Relaxed structures: MgFePO5

One point defect at a time was put into MgFePO5: Fe vacancy; H interstitial. The perfect cell has 32 atoms. Its lattice was held, and the atoms relaxed.

MgFePO5 (P1), spin-polarized, relaxed in r2SCAN:
32
Lattice="-6.8422 0 -0.0453 0.688 -4.07 6.3036 0.688 4.07 6.3037" pbc="T T T"
Fe -4.434 -0.13 1.175
O -2.517 0.028 2.021
O -5.111 0.71 2.68
P -1.804 1.207 2.721
Mg -1.357 -1.464 3.091
O -6.183 -1.863 3.364
O -0.942 0.472 3.769
Fe -5.8 0.13 4.315
O -2.286 -1.962 4.848
O -5.707 2.108 4.826
O -3.883 -0.029 5.161
O -3.057 3.361 5.843
P -3.171 -1.207 5.861
O 0.364 -0.709 5.866
P 0.251 2.863 5.884
Mg -6.145 -2.606 6.209
Mg -2.724 1.464 6.231
O -4.129 -2.207 6.527
O -0.708 1.863 6.55
O -2.31 -0.472 6.91
O -5.731 3.598 6.888
Fe -0.325 -0.13 7.501
O -0.233 -2.108 8.01
O -3.654 1.962 7.988
O -5.25 0.028 8.302
O -1.002 0.71 9.007
P -4.537 1.207 9.002
Mg -4.09 -1.464 9.372
O -2.074 -1.863 9.691
O -3.676 0.472 10.05
Fe -1.691 0.13 10.642
O 0.226 -0.029 11.487

MgFePO5 (started in P1), spin-polarized, relaxed in PBEsol (doubtful: it relaxed to a cell whose proportions differ from the given one's by over 8%):
{"group": "Cc", "cell": {"a": 6.809, "b": 8.201, "c": 6.759, "beta": 113.0}, "sites": [["Fe", "4a", 0.4283, 0.0171, 0.6917], ["Mg", "4a", 0.4949, 0.3201, 0.4847], ["O", "4a", 0.1033, 0.0566, 0.6026], ["O", "4a", 0.2605, 0.4969, 0.8219], ["O", "4a", 0.3122, 0.2308, 0.0455], ["O", "4a", 0.4263, 0.0849, 0.4318], ["O", "4a", 0.4754, 0.2588, 0.7706], ["P", "4a", 0.4099, 0.3523, 0.9346]]}

A neutral Fe vacancy in MgFePO5 (P1), 32-atom cell, spin-polarized, relaxed in r2SCAN:
31
Lattice="-6.8422 0 -0.0453 0.688 -4.07 6.3036 0.688 4.07 6.3037" pbc="T T T"
O -2.305 0.277 1.725
P -1.587 1.234 2.65
Mg -2.297 -1.35 2.898
O -5.186 0.348 2.883
O -0.948 0.288 3.724
O -5.676 -1.998 4.035
Fe -5.884 -0.008 4.335
O -5.776 1.88 4.799
O -2.57 -2.029 4.852
O -3.831 0.076 5.359
O -3.146 3.382 5.626
P 0.122 2.771 5.703
P -3.115 -1.139 5.994
O 0.389 -0.593 6.065
Mg -5.848 -2.506 6.354
Mg -2.895 1.6 6.422
O -0.828 1.855 6.538
O -5.916 3.71 6.509
O -4.033 -1.931 6.941
O -2.079 -0.445 6.916
Fe -0.294 0.102 7.543
O -5.443 0.777 8.1
O 0.148 -1.931 8.247
O -3.367 2.075 8.345
Mg -3.92 -1.857 9.032
O -1.058 0.764 8.994
P -4.414 1.272 9.126
O -1.966 -1.913 9.608
O -3.713 0.02 9.712
Fe -1.787 -0.073 10.559
O -0.027 -0.45 11.019

A neutral Fe vacancy in MgFePO5 (P1), 32-atom cell, spin-polarized, relaxed in PBEsol:
31
Lattice="-6.8084 0 -0.0652 0.7035 -4.1005 6.2286 0.7035 4.1005 6.2286" pbc="T T T"
O -2.295 0.29 1.681
P -1.577 1.246 2.621
Mg -2.267 -1.358 2.828
O -5.161 0.325 2.8
O -2.645 2.167 3.289
O -0.941 0.276 3.693
O -5.645 -2.015 3.991
Fe -5.861 -0.034 4.253
O -5.728 1.884 4.687
O -2.526 -2.045 4.778
O -3.79 0.076 5.265
P 0.143 2.793 5.62
O -3.096 3.428 5.579
P -3.077 -1.142 5.917
O 0.411 -0.578 5.987
Mg -5.798 -2.527 6.24
Mg -2.863 1.611 6.293
O -5.844 3.739 6.397
O -0.811 1.885 6.466
O -2.037 -0.438 6.842
O -3.998 -1.935 6.866
Fe -0.272 0.102 7.454
O -5.396 0.767 7.981
O 0.192 -1.951 8.156
O -3.323 2.086 8.219
O -1.033 0.765 8.893
Mg -3.912 -1.88 8.963
P -4.363 1.272 9.008
O -3.664 0.02 9.611
Fe -1.745 -0.045 10.429
O 0.013 -0.445 10.856

A neutral H interstitial in MgFePO5 (P1), 32-atom cell, spin-polarized, relaxed in r2SCAN:
33
Lattice="-6.8422 0 -0.0453 0.688 -4.07 6.3036 0.688 4.07 6.3037" pbc="T T T"
Fe -4.418 -0.09 1.164
O -2.526 0.053 2.05
O -5.099 0.872 2.583
P -1.807 1.244 2.726
Mg -1.351 -1.392 3.091
O -6.181 -1.794 3.356
O -0.93 0.518 3.77
Fe -5.775 0.187 4.131
O -2.145 -1.896 4.913
O -5.652 2.135 4.862
O -3.834 -0.002 5.123
P -3.123 -1.17 5.846
P 0.273 2.868 5.896
O -3.058 3.395 5.85
O 0.547 -0.635 5.951
Mg -6.146 -2.632 6.233
Mg -2.724 1.509 6.214
H -5.448 -0.397 6.318
O -4.116 -2.174 6.441
O -0.712 1.875 6.529
O -2.338 -0.42 6.942
O -5.741 3.6 6.933
Fe -0.443 -0.063 7.62
O -0.261 -2.086 7.986
O -3.647 2.006 7.988
O -5.244 0.08 8.316
P -4.529 1.264 9.009
O -1.041 0.813 9.065
Mg -4.044 -1.363 9.446
O -2.051 -1.817 9.709
O -3.676 0.56 10.078
Fe -1.656 0.189 10.698
O 0.268 -0.01 11.494

A neutral H interstitial in MgFePO5 (P1), 32-atom cell, spin-polarized, relaxed in PBEsol (doubtful: it relaxed to a cell whose proportions differ from the given one's by over 8%):
33
Lattice="-6.8084 0 -0.0652 0.7035 -4.1005 6.2286 0.7035 4.1005 6.2286" pbc="T T T"
O -6.403 -0.447 0.617
Fe -4.4 -0.07 1.124
O -2.504 0.054 1.999
O -5.048 0.856 2.552
P -1.785 1.244 2.687
Mg -1.343 -1.407 2.994
O -6.153 -1.821 3.333
O -2.722 2.245 3.39
O -0.901 0.503 3.731
Fe -5.738 0.187 4.058
O -2.095 -1.915 4.845
O -5.596 2.133 4.792
O -3.798 -0.006 5.031
P -3.088 -1.18 5.765
P 0.285 2.892 5.835
O -3.03 3.438 5.766
O 0.571 -0.613 5.887
Mg -6.106 -2.639 6.06
Mg -2.703 1.526 6.093
H -5.384 -0.377 6.26
O -4.09 -2.181 6.37
O -0.706 1.907 6.492
O -2.315 -0.412 6.873
Fe -0.434 -0.091 7.536
O -0.218 -2.095 7.88
O -3.589 2.031 7.877
O -5.197 0.086 8.183
P -4.476 1.275 8.887
O -1.012 0.796 8.961
Mg -3.993 -1.37 9.295
O -3.631 0.55 9.965
Fe -1.615 0.193 10.566
O 0.295 -0.025 11.325
